Relaxed structures: BaCuBiAs

Films of BaCuBiAs with (100) faces were cut to different thicknesses. Each has the bulk's composition, and bare surfaces. Indices refer to the conventional cell of the ordered crystal (P4/nmm). The in-plane lattice was held at the bulk's, and all atoms relaxed.

The (100) surface of BaCuBiAs (P4/nmm), 4.4 Å film, relaxed in PBEsol:
8
Lattice="4.3601 0 0 0 11.2183 0 0 0 15.1801" pbc="T T F"
As 2.18 10.381 6.29
Bi 0 5.541 6.541
Cu 0 0.012 6.617
Ba 2.18 2.621 7.03
Ba 0 8.598 8.15
Bi 2.18 5.678 8.639
Cu 2.18 11.207 8.563
As 0 0.837 8.89

The (100) surface of BaCuBiAs (P4/nmm), 6.5 Å film, relaxed in PBEsol:
12
Lattice="4.3601 0 0 0 11.2183 0 0 0 17.3603" pbc="T T F"
Ba 2.18 2.396 6.241
As 2.18 10.404 6.469
Bi 0 5.539 6.563
Cu 0 11.185 7.195
Cu 2.18 0.113 8.68
As 0 1.857 8.68
Bi 2.18 4.753 8.68
Ba 0 8.475 8.68
Cu 0 11.185 10.166
Bi 0 5.539 10.797
As 2.18 10.404 10.892
Ba 2.18 2.396 11.119

The (100) surface of BaCuBiAs (P4/nmm), 8.7 Å film, relaxed in PBEsol:
16
Lattice="4.3601 0 0 0 11.2183 0 0 0 19.5404" pbc="T T F"
Bi 0 5.488 6.425
Ba 2.18 2.486 6.528
As 2.18 10.409 6.604
Cu 0 11.211 6.78
Ba 0 8.567 8.402
Bi 2.18 5.43 8.498
As 0 1.398 8.726
Cu 2.18 0.083 8.918
Cu 0 11.136 10.622
As 2.18 9.821 10.815
Bi 0 5.788 11.042
Ba 2.18 2.651 11.138
Cu 2.18 0.007 12.761
As 0 0.81 12.937
Ba 0 8.732 13.012
Bi 2.18 5.731 13.116

The (100) surface of BaCuBiAs (P4/nmm), 10.9 Å film, relaxed in PBEsol:
20
Lattice="4.3601 0 0 0 11.2183 0 0 0 21.7205" pbc="T T F"
Bi 0 5.584 6.296
Ba 2.18 2.474 6.529
As 2.18 10.37 6.619
Cu 0 11.154 6.8
Bi 2.18 5.378 8.469
Ba 0 8.564 8.549
As 0 1.295 8.764
Cu 2.18 0.018 8.945
Ba 2.18 2.681 10.86
Bi 0 5.777 10.86
As 2.18 9.793 10.86
Cu 0 11.193 10.86
Cu 2.18 0.018 12.775
As 0 1.295 12.957
Ba 0 8.564 13.172
Bi 2.18 5.378 13.251
Cu 0 11.154 14.921
As 2.18 10.37 15.101
Ba 2.18 2.474 15.192
Bi 0 5.584 15.424
